Relaxed structures: BaPbTi2O6

Biaxial strain was applied to BaPbTi2O6 in the (001) plane. Positive strain is tensile. Indices refer to the conventional cell of the ordered crystal (Pmm2). On the tetragonal axes of the simpler crystal in which Ba and Pb aren't told apart, (001) is of the type {001}. The atoms and the rest of the lattice relaxed, so that the only stress is the imposed one.

BaPbTi2O6 (Pmm2), -3% biaxial strain in the (001) plane, relaxed in PBEsol (VASP):
{"group": "Pmm2", "cell": {"a": 3.815, "b": 7.615, "c": 4.481}, "sites": [["Ba", "1b", 0, 0.5, 0.9266], ["O", "1c", 0.5, 0, 0.5174], ["O", "1d", 0.5, 0.5, 0.4747], ["O", "2g", 0, 0.247, 0.4965], ["O", "2h", 0.5, 0.247, 0.0137], ["Pb", "1a", 0, 0, 0.8618], ["Ti", "2h", 0.5, 0.2478, 0.4094]]}

BaPbTi2O6 (Pmm2), -1.5% biaxial strain in the (001) plane, relaxed in PBEsol (VASP):
{"group": "Pmm2", "cell": {"a": 3.874, "b": 7.733, "c": 4.241}, "sites": [["Ba", "1b", 0, 0.5, 0.9434], ["O", "1c", 0.5, 0, 0.5084], ["O", "1d", 0.5, 0.5, 0.4718], ["O", "2g", 0, 0.247, 0.4893], ["O", "2h", 0.5, 0.247, 0.9983], ["Pb", "1a", 0, 0, 0.8791], ["Ti", "2h", 0.5, 0.2475, 0.4208]]}

BaPbTi2O6 (Pmm2), +1.5% biaxial strain in the (001) plane, relaxed in PBEsol (VASP):
{"group": "Pmm2", "cell": {"a": 3.992, "b": 7.968, "c": 4.011}, "sites": [["Ba", "1b", 0, 0.5, 0.9559], ["O", "1c", 0.5, 0, 0.4967], ["O", "1d", 0.5, 0.5, 0.4709], ["O", "2g", 0, 0.2459, 0.4825], ["O", "2h", 0.5, 0.2491, 0.984], ["Pb", "1a", 0, 0, 0.8899], ["Ti", "2h", 0.5, 0.2475, 0.4366]]}

BaPbTi2O6 (Pmm2), +3% biaxial strain in the (001) plane, relaxed in PBEsol (VASP):
{"group": "Pmm2", "cell": {"a": 4.051, "b": 8.086, "c": 3.948}, "sites": [["Ba", "1b", 0, 0.5, 0.9588], ["O", "1c", 0.5, 0, 0.4946], ["O", "1d", 0.5, 0.5, 0.471], ["O", "2g", 0, 0.2453, 0.4815], ["O", "2h", 0.5, 0.2504, 0.981], ["Pb", "1a", 0, 0, 0.8873], ["Ti", "2h", 0.5, 0.2476, 0.4414]]}

BaPbTi2O6 (Pmm2), +3% biaxial strain in the (001) plane, other dimensions held, relaxed in PBEsol (VASP):
{"group": "Pmm2", "cell": {"a": 4.051, "b": 8.086, "c": 4.099}, "sites": [["Ba", "1b", 0, 0.5, 0.9523], ["O", "1c", 0.5, 0, 0.5027], ["O", "1d", 0.5, 0.5, 0.4742], ["O", "2g", 0, 0.2464, 0.4879], ["O", "2h", 0.5, 0.2519, 0.9956], ["Pb", "1a", 0, 0, 0.8617], ["Ti", "2h", 0.5, 0.2488, 0.4309]]}
